Ag2AuCu5 (Amm2)

This crystal was built from Au3Cu5 (Cmmm) by replacing 66.7% of the Au by Ag in an ordered pattern, then rearranging the Au and Ag atoms into a pattern of space group Amm2.

Method
The geometry is from r2SCAN (VASP, 500 eV cutoff) under symmetry constraints. Single-point runs followed with v2-sregTM (VASP). Values from PBEsol (VASP) and the machine-learned potential PET-OMat-S follow a separate relaxation.

Computing times, on virtual CPUs of a shared Intel Xeon server
Method | k-points | One run
r2SCAN (VASP) | 9×7×7 | not given
PBEsol (VASP) | 9×7×7 | not given
r2SCAN+D3(BJ) (GPAW) | 9×7×7 | 2.7 min on 8 CPUs
v2-sregTM (VASP) | 9×7×7 | not given
PET-OMat-S | n/a | under 1 s on 1 CPU
One run is the wall time to compute the 8-atom cell from scratch, at fixed geometry with those k-points, plus any analysis of its bands, orbitals and charges, which differs between methods.

Optical values are for the mean permittivity over polarisations, from direct transitions, broadened by 0.1 eV or more, and lack excitons, local fields and phonons. They have a k-mesh of their own (16×12×12), which can leave them a few per cent off. Free electrons have Gaussian fillings of 0.2 eV here, and an assumed damping of 0.1 eV. In tests on known metals, the reflectance of orange or red light was typically 5 points off, but up to 30 in coloured ones such as copper and gold. A good reflector's index mostly follows from the damping, and can be several times off. In tests on known crystals, the index and extinction at 193 nm were typically 0.1 off, and at times 0.6. v2-sregTM is a simplified and regularised form of Tao and Mo's meta-GGA.

Structure
data_Ag2AuCu5
_symmetry_space_group_name_H-M 'Amm2'
_symmetry_Int_Tables_number 38
_cell_length_a 3.796
_cell_length_b 7.488
_cell_length_c 7.739
_cell_angle_alpha 90
_cell_angle_beta 90
_cell_angle_gamma 90
loop_
_atom_site_label
_atom_site_fract_x
_atom_site_fract_y
_atom_site_fract_z
Cu1 0 0 0.0008
Cu2 0 0.2514 0.2489
Cu3 0.5 0.2466 0.0011
Ag1 0 0 0.4974
Au1 0.5 0 0.7615
Ag2 0.5 0 0.2404

Properties
Property | Method and value
Formation energy (eV/atom) | r2SCAN gives 0.049, PBEsol gives 0.036, PET-OMat-S gives 0.041
Volume per atom (Å³) | r2SCAN gives 13.75, PBEsol gives 13.45, PET-OMat-S gives 14.11
Reflectance at 589 nm (%) | r2SCAN gives 76.1, PBEsol gives 71.1, v2-sregTM gives 71.8
Refractive index at 589 nm | r2SCAN gives 0.92, PBEsol gives 1.14, v2-sregTM gives 1.09
Extinction coefficient at 193 nm | r2SCAN gives 1.46, PBEsol gives 1.47, v2-sregTM gives 1.45
Bulk modulus (GPa) | PET-OMat-S gives 124

It has no band gap in r2SCAN.

Stability
At 0 K, PET-OMat-S finds no imaginary vibration in a supercell of 64 atoms. In r2SCAN it is unstable against its elements.